Tetragonal IrCu2Zn from first principles

This crystal was derived from IrRh2Zn (I4/mmm) by replacing Rh by Cu.

Method
Our DFT code relaxed the cell in r2SCAN, with our DFT code's soft PAW datasets, plane waves to 500 eV, Gaussian smearing of 0.1 eV. A copy was also relaxed with PBEsol (our DFT code).

Computing times, on virtual CPUs of a shared AMD EPYC server
Method | k-points | One run
r2SCAN (our DFT code) | 14×14×14 | 57 s on 1 CPU
PBEsol (our DFT code) | 14×14×14 | 41 s on 1 CPU
TM (VASP) | 14×14×14 | not given
LAK (VASP) | 14×14×14 | not given
HSE06 (our DFT code) | 11×11×11 | 34 s on 8 CPUs
RPA@r2SCAN (VASP) | n/a | not given
One run is the wall time to compute the 4-atom cell from scratch, at fixed geometry with those k-points, plus any analysis of its bands, orbitals and charges, which differs between methods. The RPA's time for a cell covers about twenty starts of its program, on the primitive cell and several k-meshes, which count as one run.

The plasma energy is the unscreened one, from the bands' slopes on the Fermi surface, which was sampled on a fine grid of its own, and not on the k-mesh. It is not the plasmon's energy, which is shifted by transitions between bands. Among metals that have been measured, Drude fits to optical data mostly come within 10% of such values for simple and noble metals. They are up to about 40% lower for transition metals and their compounds, and lower still for strongly correlated ones. The mean over directions is a root mean square. Spin-orbit coupling can matter with Ir: in tests on metals with 5d elements, it lowered the plasma energy by 5% typically and 17% at most. The resistivity is only the part that phonons cause in a perfect, ordered crystal, by the Boltzmann equation with harmonic phonons and no thermal expansion. In tests, half of 74 compounds measured 1.1 to 2 times r2SCAN's value, or 1.2 to 2.1 times PBEsol's, in part from their defects. A quarter measured more, carbides often several times as much, and a few about a third less than was computed. Spin-orbit coupling is left out, and can matter with Ir: in tests with Ta, W, Re, Ir and Pt, leaving it out put the resistivity 4 to 36% low. The mean over directions is the inverse of the mean conductivity, and is near a polycrystal's value.

Structure
The crystal is tetragonal (I4/mmm). Its primitive cell in POSCAR format:
IrCu2Zn
1.0
-1.8635 1.8635 3.6596
1.8635 -1.8635 3.6596
1.8635 1.8635 -3.6596
Zn Cu Ir
1 2 1
Direct
0.5 0.5 0
0.75 0.25 0.5
0.25 0.75 0.5
0 0 0

Properties
Property | Method and value
Formation energy (eV/atom) | r2SCAN gives −0.008, PBEsol gives 0.024
Volume per atom (Å³) | r2SCAN gives 12.71, PBEsol gives 12.56
Resistivity from phonons at 300 K (mean over directions), in μΩ cm | r2SCAN gives 11.1, PBEsol gives 10.8
Drude plasma energy (mean over directions), in eV | r2SCAN gives 5.02, PBEsol gives 4.89

It has no band gap in r2SCAN, and the states at the Fermi level are mainly Ir d and Cu d. It has none in HSE06 either. The machine-learned potential SevenNet-0 has no result, as it relaxes the crystal to another structure.

Stability
At 0 K, r2SCAN finds no imaginary vibration in a supercell of 500 atoms. The RPA's numerical error is about 5 meV per atom in a crystal with a clear gap and 15 in one without, or at times three times that, so it doesn't resolve smaller differences. In RPA@r2SCAN (VASP), at the r2SCAN geometry, this crystal's formation energy from the elements is −0.014 eV/atom.